Relaxed structures: TaNbAsP

In TaNbAsP, a fraction x of the P atoms was replaced by Sb. Every composition used one cell of 12 atoms with 3 of these sites, and the atoms and the lattice relaxed.

TaNbAsP (Imm2), relaxed in optPBE-vdW (VASP):
{"group": "Imm2", "cell": {"a": 3.393, "b": 3.446, "c": 11.646}, "sites": [["As", "2a", 0, 0, 0.0829], ["Nb", "2a", 0, 0, 0.4955], ["P", "2b", 0, 0.5, 0.8322], ["Ta", "2b", 0, 0.5, 0.2546]]}

TaNbAsP (Imm2), relaxed in HSE06 (our DFT code):
{"group": "Imm2", "cell": {"a": 3.35, "b": 3.404, "c": 11.499}, "sites": [["As", "2a", 0, 0, 0.0828], ["Nb", "2a", 0, 0, 0.4959], ["P", "2b", 0, 0.5, 0.8325], ["Ta", "2b", 0, 0.5, 0.2541]]}

Ta3Nb3As3SbP2 (C2), relaxed in PBEsol (our DFT code):
{"group": "C2", "cell": {"a": 4.881, "b": 11.562, "c": 7.689, "beta": 108.41}, "sites": [["As", "2b", 0, 0.2531, 0.5], ["As", "4c", 0.1758, 0.7505, 0.8296], ["Nb", "2b", 0, 0.8393, 0.5], ["Nb", "4c", 0.1828, 0.33, 0.8271], ["P", "4c", 0.1585, 0.0018, 0.3282], ["Sb", "2a", 0, 0.4991, 0], ["Ta", "2a", 0, 0.0858, 0], ["Ta", "4c", 0.169, 0.5812, 0.3505]]}

Ta3Nb3As3SbP2 (C2), relaxed in optPBE-vdW (VASP):
{"group": "C2", "cell": {"a": 4.95, "b": 11.776, "c": 7.796, "beta": 108.35}, "sites": [["As", "2b", 0, 0.253, 0.5], ["As", "4c", 0.1755, 0.7502, 0.8298], ["Nb", "2b", 0, 0.8398, 0.5], ["Nb", "4c", 0.1826, 0.3304, 0.8268], ["P", "4c", 0.1589, 0.0016, 0.3284], ["Sb", "2a", 0, 0.4988, 0], ["Ta", "2a", 0, 0.0859, 0], ["Ta", "4c", 0.1696, 0.5811, 0.3511]]}

Ta3Nb3As3SbP2 (C2), relaxed in HSE06 (our DFT code):
{"group": "C2", "cell": {"a": 4.885, "b": 11.629, "c": 7.694, "beta": 108.35}, "sites": [["As", "2a", 0, 0.5865, 0], ["As", "4c", 0.1752, 0.0836, 0.3298], ["Nb", "2a", 0, 0.1727, 0], ["Nb", "4c", 0.1819, 0.6636, 0.3271], ["P", "4c", 0.1594, 0.3348, 0.8286], ["Sb", "2b", 0, 0.8321, 0.5], ["Ta", "2b", 0, 0.4193, 0.5], ["Ta", "4c", 0.1697, 0.9149, 0.85]]}

Ta3Nb3As3Sb2P (C2), relaxed in PBEsol (our DFT code):
{"group": "C2", "cell": {"a": 4.969, "b": 11.721, "c": 7.817, "beta": 108.15}, "sites": [["As", "2b", 0, 0.4185, 0.5], ["As", "4c", 0.1766, 0.9131, 0.837], ["Nb", "2b", 0, 0.8454, 0.5], ["Nb", "4c", 0.1865, 0.3346, 0.839], ["P", "2a", 0, 0.6648, 0], ["Sb", "4c", 0.1648, 0.1666, 0.3419], ["Ta", "2a", 0, 0.0815, 0], ["Ta", "4c", 0.1498, 0.5785, 0.3121]]}

Ta3Nb3As3Sb2P (C2), relaxed in optPBE-vdW (VASP):
{"group": "C2", "cell": {"a": 5.042, "b": 11.945, "c": 7.937, "beta": 108.28}, "sites": [["As", "2a", 0, 0.7523, 0], ["As", "4c", 0.1762, 0.2467, 0.3369], ["Nb", "2a", 0, 0.1787, 0], ["Nb", "4c", 0.1867, 0.6676, 0.3394], ["P", "2b", 0, 0.998, 0.5], ["Sb", "4c", 0.1651, 0.5002, 0.8419], ["Ta", "2b", 0, 0.4147, 0.5], ["Ta", "4c", 0.1497, 0.9116, 0.8114]]}

Ta3Nb3As3Sb2P (C2), relaxed in HSE06 (our DFT code):
{"group": "C2", "cell": {"a": 4.974, "b": 11.786, "c": 7.828, "beta": 108.23}, "sites": [["As", "2a", 0, 0.752, 0], ["As", "4c", 0.1761, 0.2467, 0.337], ["Nb", "2a", 0, 0.1783, 0], ["Nb", "4c", 0.1859, 0.6676, 0.3392], ["P", "2b", 0, 0.9982, 0.5], ["Sb", "4c", 0.1656, 0.5003, 0.8414], ["Ta", "2b", 0, 0.4146, 0.5], ["Ta", "4c", 0.1513, 0.9117, 0.8129]]}

TaNbAsSb (Imm2), relaxed in r2SCAN (our DFT code):
{"group": "Imm2", "cell": {"a": 3.562, "b": 3.585, "c": 12.139}, "sites": [["As", "2a", 0, 0, 0.9177], ["Nb", "2a", 0, 0, 0.49], ["Sb", "2b", 0, 0.5, 0.6665], ["Ta", "2b", 0, 0.5, 0.2606]]}

TaNbAsSb (Imm2), relaxed in PBEsol (our DFT code):
{"group": "Imm2", "cell": {"a": 3.542, "b": 3.565, "c": 11.987}, "sites": [["As", "2a", 0, 0, 0.9184], ["Nb", "2a", 0, 0, 0.4898], ["Sb", "2b", 0, 0.5, 0.6664], ["Ta", "2b", 0, 0.5, 0.2601]]}

TaNbAsSb (Imm2), relaxed in optPBE-vdW (VASP):
{"group": "Imm2", "cell": {"a": 3.601, "b": 3.612, "c": 12.219}, "sites": [["As", "2a", 0, 0, 0.9181], ["Nb", "2a", 0, 0, 0.4897], ["Sb", "2b", 0, 0.5, 0.6663], ["Ta", "2b", 0, 0.5, 0.2606]]}

TaNbAsSb (Imm2), relaxed in HSE06 (our DFT code):
{"group": "Imm2", "cell": {"a": 3.547, "b": 3.573, "c": 12.026}, "sites": [["As", "2a", 0, 0, 0.9182], ["Nb", "2a", 0, 0, 0.4903], ["Sb", "2b", 0, 0.5, 0.6664], ["Ta", "2b", 0, 0.5, 0.2599]]}
